Relaxed structures: NiPt

In NiPt, a fraction x of the Pt atoms was replaced by Cu. Every composition used one cell of 6 atoms with 3 of these sites, and the atoms and the lattice relaxed.

NiPt (C2/m), spin-polarized, relaxed in r2SCAN:
{"group": "C2/m", "cell": {"a": 4.681, "b": 2.701, "c": 4.513, "beta": 110.23}, "sites": [["Ni", "2a", 0, 0, 0], ["Pt", "2d", 0, 0.5, 0.5]]}

NiPt (C2/m), spin-polarized, relaxed in PBEsol:
{"group": "C2/m", "cell": {"a": 4.64, "b": 2.678, "c": 4.465, "beta": 110.29}, "sites": [["Ni", "2a", 0, 0, 0], ["Pt", "2d", 0, 0.5, 0.5]]}

NiPt (C2/m), spin-polarized, relaxed in HSE06:
{"group": "C2/m", "cell": {"a": 4.68, "b": 2.703, "c": 4.574, "beta": 109.96}, "sites": [["Ni", "2a", 0, 0, 0], ["Pt", "2d", 0, 0.5, 0.5]]}

Ni3CuPt2 (C2/m), spin-polarized, relaxed in PBEsol:
{"group": "C2/m", "cell": {"a": 4.527, "b": 7.862, "c": 4.421, "beta": 109.86}, "sites": [["Cu", "2c", 0, 0, 0.5], ["Ni", "2b", 0, 0.5, 0], ["Ni", "4g", 0, 0.1628, 0], ["Pt", "4h", 0, 0.3332, 0.5]]}

Ni3CuPt2 (C2/m), spin-polarized, relaxed in HSE06:
{"group": "C2/m", "cell": {"a": 4.616, "b": 8.003, "c": 4.526, "beta": 109.79}, "sites": [["Cu", "2c", 0, 0, 0.5], ["Ni", "2b", 0, 0.5, 0], ["Ni", "4g", 0, 0.1647, 0], ["Pt", "4h", 0, 0.3332, 0.5]]}

Ni3Cu2Pt (C2/m), spin-polarized, relaxed in PBEsol:
{"group": "C2/m", "cell": {"a": 4.4, "b": 7.621, "c": 4.388, "beta": 109.38}, "sites": [["Cu", "4h", 0, 0.3332, 0.5], ["Ni", "2b", 0, 0.5, 0], ["Ni", "4g", 0, 0.168, 0], ["Pt", "2c", 0, 0, 0.5]]}

Ni3Cu2Pt (C2/m), spin-polarized, relaxed in HSE06 (doubtful):
{"group": "C2/m", "cell": {"a": 4.507, "b": 7.898, "c": 4.543, "beta": 109.99}, "sites": [["Cu", "4h", 0, 0.3332, 0.5], ["Ni", "2b", 0, 0.5, 0], ["Ni", "4g", 0, 0.1699, 0], ["Pt", "2c", 0, 0, 0.5]]}

NiCu (C2/m), relaxed in r2SCAN:
{"group": "C2/m", "cell": {"a": 4.293, "b": 2.477, "c": 4.324, "beta": 109.41}, "sites": [["Cu", "2d", 0, 0.5, 0.5], ["Ni", "2a", 0, 0, 0]]}

NiCu (C2/m), relaxed in PBEsol:
{"group": "C2/m", "cell": {"a": 4.282, "b": 2.471, "c": 4.311, "beta": 109.42}, "sites": [["Cu", "2d", 0, 0.5, 0.5], ["Ni", "2a", 0, 0, 0]]}

NiCu (C2/m), relaxed in HSE06:
{"group": "C2/m", "cell": {"a": 4.325, "b": 2.491, "c": 4.36, "beta": 109.31}, "sites": [["Cu", "2d", 0, 0.5, 0.5], ["Ni", "2a", 0, 0, 0]]}
